Relaxed structures: Na3AsS4

In Na3AsS4, a fraction x of the As atoms was replaced by P. Every composition used one cell of 16 atoms with 2 of these sites, and the atoms and the lattice relaxed.

Na3AsS4 (Pmn21), relaxed in PBEsol+D3(BJ) (GPAW):
{"group": "Pmn2_1", "cell": {"a": 8.387, "b": 7.329, "c": 6.64}, "sites": [["As", "2a", 0, 0.192, 0.5319], ["Na", "2a", 0, 0.8451, 0.0059], ["Na", "4b", 0.236, 0.6935, 0.5292], ["S", "2a", 0, 0.1857, 0.8578], ["S", "2a", 0, 0.917, 0.4108], ["S", "4b", 0.2129, 0.3357, 0.4321]]}

Na3PS4 (Pmn21), relaxed in r2SCAN (our DFT code):
{"group": "Pmn2_1", "cell": {"a": 8.433, "b": 7.269, "c": 6.738}, "sites": [["Na", "2a", 0, 0.8547, 0.0152], ["Na", "4b", 0.2402, 0.6901, 0.529], ["P", "2a", 0, 0.1899, 0.5307], ["S", "2a", 0, 0.192, 0.8339], ["S", "2a", 0, 0.9252, 0.4261], ["S", "4b", 0.1999, 0.323, 0.4326]]}

Na3PS4 (Pmn21), relaxed in PBEsol (our DFT code):
{"group": "Pmn2_1", "cell": {"a": 8.378, "b": 7.267, "c": 6.745}, "sites": [["Na", "2a", 0, 0.8565, 0.0152], ["Na", "4b", 0.2399, 0.6912, 0.5305], ["P", "2a", 0, 0.1911, 0.53], ["S", "2a", 0, 0.192, 0.8332], ["S", "2a", 0, 0.9266, 0.4239], ["S", "4b", 0.2015, 0.3248, 0.4329]]}
